Relaxed structures: Bi4As2S3

In Bi4As2S3, one As atom in 8 was replaced by Ge, Se or Te. All runs used one cell of 36 atoms, in which the atoms and the lattice relaxed.

Bi4As2S3 (P-3m1), relaxed in LDA (CP2K):
{"group": "P-3m1", "cell": {"a": 4.072, "c": 15.695}, "sites": [["As", "2d", "1/3", "2/3", 0.7836], ["Bi", "2c", 0, 0, 0.3404], ["Bi", "2d", "1/3", "2/3", 0.1149], ["S", "1a", 0, 0, 0], ["S", "2d", "1/3", "2/3", 0.4298]]}

Ge substituting for As in Bi4As2S3 (P-3m1), 1 in 8, relaxed in r2SCAN+D3(BJ) (our DFT code):
{"group": "P3m1", "cell": {"a": 8.194, "c": 16.162}, "sites": [["As", "1b", "1/3", "2/3", 0.2136], ["As", "3d", 0.0005, 0.5002, 0.7884], ["As", "3d", 0.3331, 0.1665, 0.2128], ["Bi", "1a", 0, 0, 0.1151], ["Bi", "1b", "1/3", "2/3", 0.889], ["Bi", "1c", "2/3", "1/3", 0.3368], ["Bi", "1c", "2/3", "1/3", 0.6657], ["Bi", "3d", 0.1649, 0.3299, 0.6643], ["Bi", "3d", 0.1672, 0.3344, 0.3338], ["Bi", "3d", 0.3295, 0.1648, 0.8832], ["Bi", "3d", 0.5004, 0.0009, 0.112], ["Ge", "1a", 0, 0, 0.7876], ["S", "1a", 0, 0, 0.4189], ["S", "1b", "1/3", "2/3", 0.5796], ["S", "1c", "2/3", "1/3", 0.0077], ["S", "3d", 0.1679, 0.3359, 0.0005], ["S", "3d", 0.3342, 0.1671, 0.5793], ["S", "3d", 0.5006, 0.0012, 0.4209]]}

Ge substituting for As in Bi4As2S3 (P-3m1), 1 in 8, relaxed in rVV10 (our DFT code):
{"group": "P3m1", "cell": {"a": 8.377, "c": 16.24}, "sites": [["As", "1b", "1/3", "2/3", 0.2162], ["As", "3d", 0.3325, 0.1663, 0.2151], ["As", "3d", 0.5001, 0.0001, 0.7863], ["Bi", "1a", 0, 0, 0.1154], ["Bi", "1b", "1/3", "2/3", 0.8877], ["Bi", "1c", "2/3", "1/3", 0.3412], ["Bi", "1c", "2/3", "1/3", 0.661], ["Bi", "3d", 0.165, 0.33, 0.6589], ["Bi", "3d", 0.1671, 0.3342, 0.3388], ["Bi", "3d", 0.3303, 0.1652, 0.8828], ["Bi", "3d", 0.5002, 0.0004, 0.113], ["Ge", "1a", 0, 0, 0.7854], ["S", "1a", 0, 0, 0.4245], ["S", "1b", "1/3", "2/3", 0.574], ["S", "1c", "2/3", "1/3", 0.0073], ["S", "3d", 0.1678, 0.3355, 0.0006], ["S", "3d", 0.334, 0.167, 0.5739], ["S", "3d", 0.501, 0.0019, 0.4263]]}

Ge substituting for As in Bi4As2S3 (P-3m1), 1 in 8, relaxed in HSE06+D3(BJ) (VASP):
{"group": "P3m1", "cell": {"a": 8.078, "c": 15.743}, "sites": [["As", "1b", "1/3", "2/3", 0.216], ["As", "3d", 0.0008, 0.5004, 0.7852], ["As", "3d", 0.3339, 0.167, 0.2156], ["Bi", "1a", 0, 0, 0.1158], ["Bi", "1b", "1/3", "2/3", 0.8884], ["Bi", "1c", "2/3", "1/3", 0.3403], ["Bi", "1c", "2/3", "1/3", 0.6619], ["Bi", "3d", 0.1651, 0.3302, 0.6615], ["Bi", "3d", 0.1671, 0.3342, 0.3376], ["Bi", "3d", 0.3296, 0.1648, 0.8827], ["Bi", "3d", 0.5005, 0.001, 0.1125], ["Ge", "1a", 0, 0, 0.7841], ["S", "1a", 0, 0, 0.4245], ["S", "1b", "1/3", "2/3", 0.5734], ["S", "1c", "2/3", "1/3", 0.0064], ["S", "3d", 0.1675, 0.3351, 0.0007], ["S", "3d", 0.3339, 0.1669, 0.5739], ["S", "3d", 0.5001, 0.0002, 0.4265]]}

Ge substituting for As in Bi4As2S3 (P-3m1), 1 in 8, relaxed in LDA (CP2K):
{"group": "P3m1", "cell": {"a": 8.114, "c": 15.679}, "sites": [["As", "1b", "1/3", "2/3", 0.2182], ["As", "3d", 0.0008, 0.5004, 0.7827], ["As", "3d", 0.3343, 0.1672, 0.2185], ["Bi", "1a", 0, 0, 0.1179], ["Bi", "1b", "1/3", "2/3", 0.8866], ["Bi", "1c", "2/3", "1/3", 0.3436], ["Bi", "1c", "2/3", "1/3", 0.6591], ["Bi", "3d", 0.1652, 0.3304, 0.6589], ["Bi", "3d", 0.1673, 0.3346, 0.3396], ["Bi", "3d", 0.3287, 0.1644, 0.881], ["Bi", "3d", 0.5008, 0.0017, 0.1136], ["Ge", "1a", 0, 0, 0.782], ["S", "1a", 0, 0, 0.4311], ["S", "1b", "1/3", "2/3", 0.5674], ["S", "1c", "2/3", "1/3", 0.006], ["S", "3d", 0.0004, 0.5002, 0.4334], ["S", "3d", 0.1677, 0.3355, 0.0012], ["S", "3d", 0.334, 0.167, 0.5672]]}

Se substituting for As in Bi4As2S3 (P-3m1), 1 in 8, relaxed in r2SCAN+D3(BJ) (our DFT code):
{"group": "P3m1", "cell": {"a": 8.273, "c": 16.068}, "sites": [["As", "1b", "1/3", "2/3", 0.2108], ["As", "3d", 0.0001, 0.5, 0.7888], ["As", "3d", 0.3332, 0.1666, 0.2108], ["Bi", "1a", 0, 0, 0.1098], ["Bi", "1b", "1/3", "2/3", 0.8856], ["Bi", "1c", "2/3", "1/3", 0.3325], ["Bi", "1c", "2/3", "1/3", 0.6657], ["Bi", "3d", 0.0024, 0.5012, 0.1153], ["Bi", "3d", 0.1658, 0.3316, 0.336], ["Bi", "3d", 0.1685, 0.3371, 0.6648], ["Bi", "3d", 0.3412, 0.1706, 0.8912], ["S", "1a", 0, 0, 0.4193], ["S", "1b", "1/3", "2/3", 0.581], ["S", "1c", "2/3", "1/3", 0.9915], ["S", "3d", 0.001, 0.5005, 0.4169], ["S", "3d", 0.1644, 0.3288, 0.9992], ["S", "3d", 0.3336, 0.1668, 0.5824], ["Se", "1a", 0, 0, 0.7877]]}

Se substituting for As in Bi4As2S3 (P-3m1), 1 in 8, relaxed in rVV10 (our DFT code):
{"group": "P3m1", "cell": {"a": 8.439, "c": 16.149}, "sites": [["As", "1b", "1/3", "2/3", 0.2135], ["As", "3d", 0.333, 0.1665, 0.2132], ["As", "3d", 0.5, 0.0001, 0.786], ["Bi", "1a", 0, 0, 0.1109], ["Bi", "1b", "1/3", "2/3", 0.8848], ["Bi", "1c", "2/3", "1/3", 0.3376], ["Bi", "1c", "2/3", "1/3", 0.6606], ["Bi", "3d", 0.0026, 0.5013, 0.1161], ["Bi", "3d", 0.1657, 0.3314, 0.3412], ["Bi", "3d", 0.1684, 0.3369, 0.66], ["Bi", "3d", 0.341, 0.1705, 0.8902], ["S", "1a", 0, 0, 0.4255], ["S", "1b", "1/3", "2/3", 0.5752], ["S", "1c", "2/3", "1/3", 0.9918], ["S", "3d", 0.0007, 0.5004, 0.423], ["S", "3d", 0.1648, 0.3296, 0.9989], ["S", "3d", 0.3332, 0.1666, 0.5765], ["Se", "1a", 0, 0, 0.7849]]}

Se substituting for As in Bi4As2S3 (P-3m1), 1 in 8, relaxed in HSE06+D3(BJ) (VASP):
{"group": "P3m1", "cell": {"a": 8.141, "c": 15.73}, "sites": [["As", "1b", "1/3", "2/3", 0.2136], ["As", "3d", 0.3325, 0.1662, 0.2133], ["As", "3d", 0.5002, 0.0003, 0.7863], ["Bi", "1a", 0, 0, 0.1119], ["Bi", "1b", "1/3", "2/3", 0.8858], ["Bi", "1c", "2/3", "1/3", 0.3364], ["Bi", "1c", "2/3", "1/3", 0.6626], ["Bi", "3d", 0.002, 0.501, 0.1155], ["Bi", "3d", 0.1658, 0.3315, 0.3387], ["Bi", "3d", 0.1685, 0.337, 0.6615], ["Bi", "3d", 0.3407, 0.1704, 0.8902], ["S", "1a", 0, 0, 0.4244], ["S", "1b", "1/3", "2/3", 0.5756], ["S", "1c", "2/3", "1/3", 0.9928], ["S", "3d", 0.1657, 0.3314, 0.9993], ["S", "3d", 0.3333, 0.1666, 0.5771], ["S", "3d", 0.5, 0.0001, 0.4221], ["Se", "1a", 0, 0, 0.7849]]}

Se substituting for As in Bi4As2S3 (P-3m1), 1 in 8, relaxed in LDA (CP2K):
{"group": "P3m1", "cell": {"a": 8.207, "c": 15.545}, "sites": [["As", "1b", "1/3", "2/3", 0.2165], ["As", "3d", 0.3324, 0.1662, 0.2159], ["As", "3d", 0.5001, 0.0002, 0.7833], ["Bi", "1a", 0, 0, 0.1126], ["Bi", "1b", "1/3", "2/3", 0.8839], ["Bi", "1c", "2/3", "1/3", 0.3393], ["Bi", "1c", "2/3", "1/3", 0.6594], ["Bi", "3d", 0.0025, 0.5012, 0.1172], ["Bi", "3d", 0.1657, 0.3315, 0.3424], ["Bi", "3d", 0.1686, 0.3371, 0.6581], ["Bi", "3d", 0.341, 0.1705, 0.8888], ["S", "1a", 0, 0, 0.4313], ["S", "1b", "1/3", "2/3", 0.5688], ["S", "1c", "2/3", "1/3", 0.9937], ["S", "3d", 0, 0.5, 0.429], ["S", "3d", 0.1655, 0.331, 0.9989], ["S", "3d", 0.3331, 0.1666, 0.5703], ["Se", "1a", 0, 0, 0.7826]]}

Te substituting for As in Bi4As2S3 (P-3m1), 1 in 8, relaxed in r2SCAN+D3(BJ) (our DFT code):
{"group": "P3m1", "cell": {"a": 8.303, "c": 16.097}, "sites": [["As", "1b", "1/3", "2/3", 0.2125], ["As", "3d", 0.0001, 0.5, 0.7893], ["As", "3d", 0.3324, 0.1662, 0.2108], ["Bi", "1a", 0, 0, 0.1095], ["Bi", "1b", "1/3", "2/3", 0.8854], ["Bi", "1c", "2/3", "1/3", 0.3314], ["Bi", "1c", "2/3", "1/3", 0.6672], ["Bi", "3d", 0.0039, 0.5019, 0.1166], ["Bi", "3d", 0.1655, 0.3311, 0.3358], ["Bi", "3d", 0.1711, 0.3422, 0.6603], ["Bi", "3d", 0.349, 0.1745, 0.8946], ["S", "1a", 0, 0, 0.4189], ["S", "1b", "1/3", "2/3", 0.574], ["S", "1c", "2/3", "1/3", 0.9987], ["S", "3d", 0.1648, 0.3297, 0.9998], ["S", "3d", 0.3357, 0.1678, 0.5822], ["S", "3d", 0.5, 0.0001, 0.4157], ["Te", "1a", 0, 0, 0.7868]]}

Te substituting for As in Bi4As2S3 (P-3m1), 1 in 8, relaxed in rVV10 (our DFT code):
{"group": "P3m1", "cell": {"a": 8.471, "c": 16.182}, "sites": [["As", "1b", "1/3", "2/3", 0.2152], ["As", "3d", 0.3321, 0.1661, 0.2134], ["As", "3d", 0.5, 0, 0.7866], ["Bi", "1a", 0, 0, 0.1107], ["Bi", "1b", "1/3", "2/3", 0.8847], ["Bi", "1c", "2/3", "1/3", 0.3366], ["Bi", "1c", "2/3", "1/3", 0.6618], ["Bi", "3d", 0.0041, 0.502, 0.1174], ["Bi", "3d", 0.1654, 0.3308, 0.3409], ["Bi", "3d", 0.1709, 0.3419, 0.6555], ["Bi", "3d", 0.3486, 0.1743, 0.8935], ["S", "1a", 0, 0, 0.4251], ["S", "1b", "1/3", "2/3", 0.5686], ["S", "1c", "2/3", "1/3", 0.9986], ["S", "3d", 0.1653, 0.3305, 0.9998], ["S", "3d", 0.3354, 0.1677, 0.576], ["S", "3d", 0.5001, 0.0002, 0.4218], ["Te", "1a", 0, 0, 0.784]]}

Te substituting for As in Bi4As2S3 (P-3m1), 1 in 8, relaxed in LDA (CP2K):
{"group": "P3m1", "cell": {"a": 8.239, "c": 15.58}, "sites": [["As", "1b", "1/3", "2/3", 0.2182], ["As", "3d", 0.3317, 0.1659, 0.216], ["As", "3d", 0.5001, 0.0002, 0.7839], ["Bi", "1a", 0, 0, 0.1123], ["Bi", "1b", "1/3", "2/3", 0.8839], ["Bi", "1c", "2/3", "1/3", 0.3383], ["Bi", "1c", "2/3", "1/3", 0.6607], ["Bi", "3d", 0.0041, 0.502, 0.1185], ["Bi", "3d", 0.1654, 0.3309, 0.342], ["Bi", "3d", 0.1714, 0.3428, 0.6536], ["Bi", "3d", 0.3489, 0.1745, 0.8923], ["S", "1a", 0, 0, 0.4306], ["S", "1b", "1/3", "2/3", 0.5617], ["S", "1c", "2/3", "1/3", 0.0011], ["S", "3d", 0.1659, 0.3318, 0.9997], ["S", "3d", 0.3353, 0.1676, 0.5701], ["S", "3d", 0.5004, 0.0008, 0.4276], ["Te", "1a", 0, 0, 0.782]]}
